Relaxed structures: LaOs3Pb2

In LaOs3Pb2 at 3 GPa, every La atom was replaced by Y, Sm or Gd. Each began in the structure of LaOs3Pb2, and the atoms and the lattice relaxed at 3 GPa within its symmetry.

YOs3Pb2 (P6/mmm), at 3 GPa, relaxed in PBEsol (VASP):
{"group": "P6/mmm", "cell": {"a": 5.586, "c": 4.381}, "sites": [["Os", "3g", 0, 0.5, 0.5], ["Pb", "2c", "1/3", "2/3", 0], ["Y", "1a", 0, 0, 0]]}

SmOs3Pb2 (P6/mmm), at 3 GPa, spin-polarized, relaxed in PBEsol (VASP):
{"group": "P6/mmm", "cell": {"a": 5.616, "c": 4.39}, "sites": [["Os", "3g", 0, 0.5, 0.5], ["Pb", "2c", "1/3", "2/3", 0], ["Sm", "1a", 0, 0, 0]]}

GdOs3Pb2 (P6/mmm), at 3 GPa, spin-polarized, relaxed in PBEsol (VASP):
{"group": "P6/mmm", "cell": {"a": 5.609, "c": 4.367}, "sites": [["Gd", "1a", 0, 0, 0], ["Os", "3g", 0, 0.5, 0.5], ["Pb", "2c", "1/3", "2/3", 0]]}
